Relaxed structures: TaCo3

In TaCo3, one Ta atom in 8 was replaced by Na, Sn or Bi. All runs used one cell of 32 atoms, in which the atoms and the lattice relaxed.

TaCo3 (Pm-3m), relaxed in optPBE-vdW (VASP):
{"group": "Pm-3m", "cell": {"a": 3.641}, "sites": [["Co", "3c", 0, 0.5, 0.5], ["Ta", "1a", 0, 0, 0]]}

TaCo3 (Pm-3m), relaxed in HSEsol (our DFT code):
{"group": "Pm-3m", "cell": {"a": 3.558}, "sites": [["Co", "3c", 0, 0.5, 0.5], ["Ta", "1a", 0, 0, 0]]}

Na substituting for Ta in TaCo3 (Pm-3m), 1 in 8, relaxed in r2SCAN (our DFT code):
{"group": "Pm-3m", "cell": {"a": 7.204}, "sites": [["Co", "12i", 0, 0.2527, 0.2527], ["Co", "12j", 0.2506, 0.2506, 0.5], ["Na", "1a", 0, 0, 0], ["Ta", "1b", 0.5, 0.5, 0.5], ["Ta", "3c", 0, 0.5, 0.5], ["Ta", "3d", 0, 0, 0.5]]}

Na substituting for Ta in TaCo3 (Pm-3m), 1 in 8, relaxed in PBEsol (our DFT code):
{"group": "Pm-3m", "cell": {"a": 7.182}, "sites": [["Co", "12i", 0, 0.2527, 0.2527], ["Co", "12j", 0.2505, 0.2505, 0.5], ["Na", "1a", 0, 0, 0], ["Ta", "1b", 0.5, 0.5, 0.5], ["Ta", "3c", 0, 0.5, 0.5], ["Ta", "3d", 0, 0, 0.5]]}

Na substituting for Ta in TaCo3 (Pm-3m), 1 in 8, relaxed in optPBE-vdW (VASP):
{"group": "Pm-3m", "cell": {"a": 7.289}, "sites": [["Co", "12i", 0, 0.2531, 0.2531], ["Co", "12j", 0.2506, 0.2506, 0.5], ["Na", "1a", 0, 0, 0], ["Ta", "1b", 0.5, 0.5, 0.5], ["Ta", "3c", 0, 0.5, 0.5], ["Ta", "3d", 0, 0, 0.5]]}

Na substituting for Ta in TaCo3 (Pm-3m), 1 in 8, relaxed in r2SCAN+rVV10 (our DFT code):
{"group": "Pm-3m", "cell": {"a": 7.181}, "sites": [["Co", "12i", 0, 0.2524, 0.2524], ["Co", "12j", 0.2506, 0.2506, 0.5], ["Na", "1a", 0, 0, 0], ["Ta", "1b", 0.5, 0.5, 0.5], ["Ta", "3c", 0, 0.5, 0.5], ["Ta", "3d", 0, 0, 0.5]]}

Na substituting for Ta in TaCo3 (Pm-3m), 1 in 8, relaxed in HSE06 (our DFT code):
{"group": "Pm-3m", "cell": {"a": 7.179}, "sites": [["Co", "12i", 0, 0.2528, 0.2528], ["Co", "12j", 0.2507, 0.2507, 0.5], ["Na", "1a", 0, 0, 0], ["Ta", "1b", 0.5, 0.5, 0.5], ["Ta", "3c", 0, 0.5, 0.5], ["Ta", "3d", 0, 0, 0.5]]}

Sn substituting for Ta in TaCo3 (Pm-3m), 1 in 8, relaxed in r2SCAN (our DFT code):
{"group": "Pm-3m", "cell": {"a": 7.215}, "sites": [["Co", "12i", 0, 0.2528, 0.2528], ["Co", "12j", 0.2502, 0.2502, 0.5], ["Sn", "1a", 0, 0, 0], ["Ta", "1b", 0.5, 0.5, 0.5], ["Ta", "3c", 0, 0.5, 0.5], ["Ta", "3d", 0, 0, 0.5]]}

Sn substituting for Ta in TaCo3 (Pm-3m), 1 in 8, relaxed in PBEsol (our DFT code):
{"group": "Pm-3m", "cell": {"a": 7.193}, "sites": [["Co", "12i", 0, 0.2528, 0.2528], ["Co", "12j", 0.2502, 0.2502, 0.5], ["Sn", "1a", 0, 0, 0], ["Ta", "1b", 0.5, 0.5, 0.5], ["Ta", "3c", 0, 0.5, 0.5], ["Ta", "3d", 0, 0, 0.5]]}

Sn substituting for Ta in TaCo3 (Pm-3m), 1 in 8, relaxed in optPBE-vdW (VASP):
{"group": "Pm-3m", "cell": {"a": 7.299}, "sites": [["Co", "12i", 0, 0.253, 0.253], ["Co", "12j", 0.2502, 0.2502, 0.5], ["Sn", "1a", 0, 0, 0], ["Ta", "1b", 0.5, 0.5, 0.5], ["Ta", "3c", 0, 0.5, 0.5], ["Ta", "3d", 0, 0, 0.5]]}

Sn substituting for Ta in TaCo3 (Pm-3m), 1 in 8, relaxed in r2SCAN+rVV10 (our DFT code):
{"group": "Pm-3m", "cell": {"a": 7.194}, "sites": [["Co", "12i", 0, 0.2527, 0.2527], ["Co", "12j", 0.2502, 0.2502, 0.5], ["Sn", "1a", 0, 0, 0], ["Ta", "1b", 0.5, 0.5, 0.5], ["Ta", "3c", 0, 0.5, 0.5], ["Ta", "3d", 0, 0, 0.5]]}

Sn substituting for Ta in TaCo3 (Pm-3m), 1 in 8, relaxed in HSE06 (our DFT code):
{"group": "Pm-3m", "cell": {"a": 7.191}, "sites": [["Co", "12i", 0, 0.2531, 0.2531], ["Co", "12j", 0.2502, 0.2502, 0.5], ["Sn", "1a", 0, 0, 0], ["Ta", "1b", 0.5, 0.5, 0.5], ["Ta", "3c", 0, 0.5, 0.5], ["Ta", "3d", 0, 0, 0.5]]}

Bi substituting for Ta in TaCo3 (Pm-3m), 1 in 8, relaxed in r2SCAN (our DFT code):
{"group": "Pm-3m", "cell": {"a": 7.236}, "sites": [["Bi", "1a", 0, 0, 0], ["Co", "12i", 0, 0.2553, 0.2553], ["Co", "12j", 0.2504, 0.2504, 0.5], ["Ta", "1b", 0.5, 0.5, 0.5], ["Ta", "3c", 0, 0.5, 0.5], ["Ta", "3d", 0, 0, 0.5]]}

Bi substituting for Ta in TaCo3 (Pm-3m), 1 in 8, relaxed in PBEsol (our DFT code):
{"group": "Pm-3m", "cell": {"a": 7.213}, "sites": [["Bi", "1a", 0, 0, 0], ["Co", "12i", 0, 0.2552, 0.2552], ["Co", "12j", 0.2504, 0.2504, 0.5], ["Ta", "1b", 0.5, 0.5, 0.5], ["Ta", "3c", 0, 0.5, 0.5], ["Ta", "3d", 0, 0, 0.5]]}

Bi substituting for Ta in TaCo3 (Pm-3m), 1 in 8, relaxed in optPBE-vdW (VASP):
{"group": "Pm-3m", "cell": {"a": 7.321}, "sites": [["Bi", "1a", 0, 0, 0], ["Co", "12i", 0, 0.2558, 0.2558], ["Co", "12j", 0.2504, 0.2504, 0.5], ["Ta", "1b", 0.5, 0.5, 0.5], ["Ta", "3c", 0, 0.5, 0.5], ["Ta", "3d", 0, 0, 0.5]]}

Bi substituting for Ta in TaCo3 (Pm-3m), 1 in 8, relaxed in r2SCAN+rVV10 (our DFT code):
{"group": "Pm-3m", "cell": {"a": 7.214}, "sites": [["Bi", "1a", 0, 0, 0], ["Co", "12i", 0, 0.2551, 0.2551], ["Co", "12j", 0.2504, 0.2504, 0.5], ["Ta", "1b", 0.5, 0.5, 0.5], ["Ta", "3c", 0, 0.5, 0.5], ["Ta", "3d", 0, 0, 0.5]]}

Bi substituting for Ta in TaCo3 (Pm-3m), 1 in 8, relaxed in HSE06 (our DFT code):
{"group": "Pm-3m", "cell": {"a": 7.208}, "sites": [["Bi", "1a", 0, 0, 0], ["Co", "12i", 0, 0.2552, 0.2552], ["Co", "12j", 0.2502, 0.2502, 0.5], ["Ta", "1b", 0.5, 0.5, 0.5], ["Ta", "3c", 0, 0.5, 0.5], ["Ta", "3d", 0, 0, 0.5]]}

Bi substituting for Ta in TaCo3 (Pm-3m), 1 in 8, relaxed in HSEsol (our DFT code):
{"group": "Pm-3m", "cell": {"a": 7.146}, "sites": [["Bi", "1a", 0, 0, 0], ["Co", "12i", 0, 0.255, 0.255], ["Co", "12j", 0.2502, 0.2502, 0.5], ["Ta", "1b", 0.5, 0.5, 0.5], ["Ta", "3c", 0, 0.5, 0.5], ["Ta", "3d", 0, 0, 0.5]]}
